Computed properties of CaZrH6 (Fm-3m)

This crystal was built from CaZrF6 (Fm-3m) by replacing F by H.

Method
Our DFT code relaxed the cell in HSE06, with our DFT code's soft PAW datasets, plane waves to 420 eV, Gaussian smearing of 0.02 eV. That geometry also served for G0W0@r2SCAN (VASP).

Computing times, on virtual CPUs of a shared AMD EPYC server
Method | k-points | One run
HSE06 (our DFT code) | 5×5×5 | 25 s on 2 CPUs
HSE06 (VASP) | 3×3×3 | not given
r2SCAN (our DFT code) | 5×5×5 | 19 s on 1 CPU
GLLB-SC (GPAW) | 5×5×5 | not given
TASK (GPAW) | 5×5×5 | not given
DD-r2SCANH (our DFT code) | 3×3×3 | 26 s on 1 CPU
G0W0@r2SCAN (VASP) | 4×4×4 | not given
QSGW (VASP) | 2×2×2 | not given
RPA@r2SCAN (VASP) | n/a | not given
G0W0+BSE (VASP) | 4×4×4 | not given
One run is the wall time to compute the 8-atom cell from scratch, at fixed geometry with those k-points, plus any analysis of its bands, orbitals and charges, which differs between methods. One run of DD-r2SCANH (our DFT code) leaves out the run for its permittivity. Semilocal runs correct the energies, forces and stresses of HSE06 (VASP) for a coarse k-mesh, and a single run's time leaves them out. The time of a method with +BSE in its name includes its semilocal bands and screening, but not the run whose gap it borrows. The RPA's time for a cell covers about twenty starts of its program, on the primitive cell and several k-meshes, which count as one run.

A machine-learned potential finds that this structure, once disturbed, distorts and gains at least 374 meV per atom. The G0W0@r2SCAN gap is rough, as its basis and k-mesh aren't fully converged.

Properties
Band gap (eV): HSE06 gives 3.39, G0W0@r2SCAN gives 5.06
Formation energy (eV/atom): HSE06 gives −0.075
Volume per atom (Å³): HSE06 gives 17.97

In HSE06 the gap is indirect; the valence edge is mainly H s. QSGW tends to overestimate gaps. The self-consistent QSGW in the program VASP gives a band gap of 6.16 eV. PBEsol in our DFT code disagrees on the band gap, giving 1.75 eV. Local-orbital PBEsol in the program CP2K disagrees on the band gap, giving 1.76 eV. Excitons were added by the Bethe-Salpeter equation (G0W0+BSE, in VASP), on r2SCAN bands moved rigidly to the gap of G0W0@r2SCAN. In tests, such excitons' binding energies lay 10 to 90% above those of published calculations. The ions are held still. In a polar crystal their screening weakens the real binding, at times severalfold if it is well under 1 eV. The equation's k-mesh and limited bands can put its refractive index 5% off, or 10% near the absorption edge. Too narrow a borrowed gap puts the excitons too low by as much, and an index too high. In G0W0+BSE, the lowest direct exciton's binding energy is 2.16 eV, the lowest bright exciton's energy is 3.31 eV and the mean refractive index at 589 nm is 1.82. The binding energy counts from the smallest direct gap, and that exciton is dark or weak.

Stability
At 0 K, HSE06 finds it unstable, with imaginary vibration at the zone centre (down to 454i cm⁻¹). The RPA's numerical error is about 5 meV per atom in a crystal with a clear gap and 15 in one without, or at times three times that, so it doesn't resolve smaller differences. In RPA@r2SCAN (VASP), at the HSE06 geometry, this crystal's formation energy from the elements is −0.034 eV/atom.

Structure
The crystal is cubic (Fm-3m). Its primitive cell in JSON:
{"lattice_angstrom": [[-2.9403, -2.9403, 4.1582], [-2.9403, 2.9403, 4.1582], [-5.8806, 0.0, 0.0]], "species": ["H", "H", "H", "H", "H", "H", "Ca", "Zr"], "fractional": [[0.735, 0.265, 0.265], [0.265, 0.735, 0.735], [0.265, 0.735, 0.265], [0.735, 0.265, 0.735], [0.265, 0.265, 0.735], [0.735, 0.735, 0.265], [0.0, 0.0, 0.0], [0.5, 0.5, 0.5]]}